Relaxed structures: Ti3GaN

Films of Ti3GaN were cut with (100) or (101) faces. Each has the bulk's composition, and bare surfaces. Indices refer to the conventional cell of the ordered crystal (P4/mbm). The in-plane lattice was held at the bulk's, and all atoms relaxed.

The (100) surface of Ti3GaN (P4/mbm), 14.1 Å film, relaxed in r2SCAN:
25
Lattice="5.6498 0 0 0 4.2798 0 0 0 26.6903" pbc="T T F"
Ti 4.412 2.14 6.712
N 2.765 2.14 7.591
Ti 2.636 0 7.783
Ga 5.455 0 7.784
Ti 1.143 2.14 8.787
Ti 3.976 2.14 9.364
Ga 2.82 0 10.517
N 0.011 2.14 10.49
Ti 0.009 0 10.586
Ti 1.651 2.14 11.689
Ti 4.485 2.14 12.181
Ga 0 0 13.345
Ti 2.825 0 13.345
N 2.825 2.14 13.345
Ti 1.164 2.14 14.509
Ti 3.999 2.14 15.002
Ti 5.641 0 16.104
Ga 2.83 0 16.173
N 5.639 2.14 16.2
Ti 1.673 2.14 17.327
Ti 4.506 2.14 17.903
Ga 0.195 0 18.907
Ti 3.014 0 18.908
N 2.884 2.14 19.1
Ti 1.238 2.14 19.978

The (100) surface of Ti3GaN (P4/mbm), 14.1 Å film, relaxed in PBEsol:
25
Lattice="5.6565 0 0 0 4.1819 0 0 0 26.6903" pbc="T T F"
Ti 4.41 2.091 6.687
N 2.754 2.091 7.567
Ti 2.66 0 7.762
Ga 5.449 0 7.819
Ti 1.177 2.091 8.823
Ti 4.012 2.091 9.32
Ga 2.821 0 10.501
N 0.01 2.091 10.491
Ti 0.021 0 10.581
Ti 1.627 2.091 11.722
Ti 4.463 2.091 12.144
Ga 0 0 13.345
Ti 2.828 0 13.345
N 2.828 2.091 13.345
Ti 1.193 2.091 14.547
Ti 4.03 2.091 14.968
Ti 5.636 0 16.109
Ga 2.836 0 16.189
N 5.647 2.091 16.2
Ti 1.645 2.091 17.371
Ti 4.48 2.091 17.867
Ga 0.207 0 18.872
Ti 2.996 0 18.928
N 2.902 2.091 19.124
Ti 1.247 2.091 20.003

The (101) surface of Ti3GaN (P4/mbm), 13.5 Å film, relaxed in r2SCAN:
40
Lattice="5.6498 0 0 0 7.0873 0 0 0 26.1827" pbc="T T F"
Ti 4.146 0.031 6.604
N 2.797 1.112 7.215
Ga 3.006 4.714 7.194
Ti 0.117 4.681 7.354
Ti 1.139 2.04 7.667
Ti 3.964 2.452 8.164
N 0.034 3.301 8.832
Ti 2.639 6.917 8.828
Ga 5.542 6.966 8.85
Ti 1.692 4.262 9.552
Ti 4.498 4.669 9.866
Ti 0.091 2.082 10.538
N 2.833 5.645 10.521
Ga 2.9 2.119 10.591
Ti 1.177 6.574 11.244
Ti 4.015 6.977 11.511
N 0.029 0.823 12.242
Ga 0.042 4.359 12.244
Ti 2.85 4.405 12.25
Ti 1.686 1.778 12.962
Ti 4.511 2.164 13.22
N 2.854 3.119 13.941
Ti 0.025 6.625 13.933
Ga 2.867 6.671 13.938
Ti 1.191 4.053 14.672
Ti 4.002 4.455 14.939
Ga 0.075 1.823 15.591
Ti 2.916 1.861 15.644
N 0.008 5.384 15.662
Ti 1.673 6.361 16.317
Ti 4.517 6.768 16.63
Ga 2.717 4.064 17.333
N 2.859 0.642 17.35
Ti 5.463 4.113 17.355
Ti 1.14 1.49 18.018
Ti 3.964 1.902 18.516
Ti 2.942 6.348 18.829
N 5.622 2.831 18.968
Ga 0.181 6.316 18.989
Ti 1.322 3.911 19.578

The (101) surface of Ti3GaN (P4/mbm), 13.5 Å film, relaxed in PBEsol:
40
Lattice="5.6565 0 0 0 7.0345 0 0 0 26.1827" pbc="T T F"
Ti 4.149 6.948 6.682
N 2.799 1.005 7.249
Ga 3 4.57 7.291
Ti 0.137 4.566 7.422
Ti 1.182 1.972 7.751
Ti 4.009 2.306 8.217
N 0.034 3.217 8.882
Ti 2.629 6.795 8.881
Ga 5.542 6.859 8.912
Ti 1.659 4.202 9.63
Ti 4.474 4.561 9.886
Ti 0.093 2.022 10.567
Ga 2.9 2.059 10.612
N 2.836 5.565 10.557
Ti 1.199 6.514 11.29
Ti 4.04 6.88 11.515
N 0.025 0.806 12.254
Ga 0.033 4.314 12.253
Ti 2.847 4.356 12.26
Ti 1.664 1.783 12.975
Ti 4.492 2.13 13.207
N 2.853 3.107 13.928
Ti 0.019 6.591 13.923
Ga 2.862 6.633 13.93
Ti 1.212 4.068 14.667
Ti 4.027 4.433 14.893
Ga 0.072 1.854 15.571
Ti 2.921 1.891 15.616
N 0.007 5.383 15.626
Ti 1.646 6.387 16.296
Ti 4.487 6.745 16.552
N 2.862 0.696 17.301
Ga 2.714 4.089 17.271
Ti 5.458 4.152 17.302
Ti 1.181 1.607 17.966
Ti 4.01 1.941 18.432
Ti 2.965 6.381 18.761
N 5.627 2.908 18.933
Ga 0.172 6.377 18.892
Ti 1.321 4 19.501
